Relaxed structures: GeSb2Te4

Films of GeSb2Te4 with (10-11) faces were cut to different thicknesses. Each has the bulk's composition, and bare surfaces. Indices refer to the conventional cell of the ordered crystal (R-3m). The in-plane lattice was held at the bulk's, and all atoms relaxed.

The (10-11) surface of GeSb2Te4 (R-3m), 3.7 Å film, relaxed in LDA (SIESTA):
7
Lattice="13.0783 -0.0243 0 -0.689 4.2133 0 0 0 16.1457" pbc="T T F"
Te 7.78 3.435 6.089
Sb 6.333 1.036 6.998
Te 10.267 3.842 7.545
Ge 12.393 2.027 8.073
Te 1.441 0.236 8.601
Sb 5.375 3.042 9.148
Te 3.929 0.642 10.057

The (10-11) surface of GeSb2Te4 (R-3m), 7.3 Å film, relaxed in LDA (SIESTA):
14
Lattice="13.0783 -0.0243 0 -0.689 4.2133 0 0 0 19.8073" pbc="T T F"
Te 7.871 3.45 6.182
Sb 6.609 1.081 7.163
Te 1.758 0.287 7.649
Ge -0.172 2.135 8.602
Te 10.299 3.847 8.625
Sb 4.53 2.904 8.882
Te 8.439 1.38 9.586
Te 3.274 0.535 10.221
Sb 6.493 3.225 10.925
Te 0.724 2.281 11.182
Ge 11.195 3.994 11.205
Te 9.954 1.628 12.158
Sb 5.103 0.834 12.644
Te 3.152 2.678 13.625
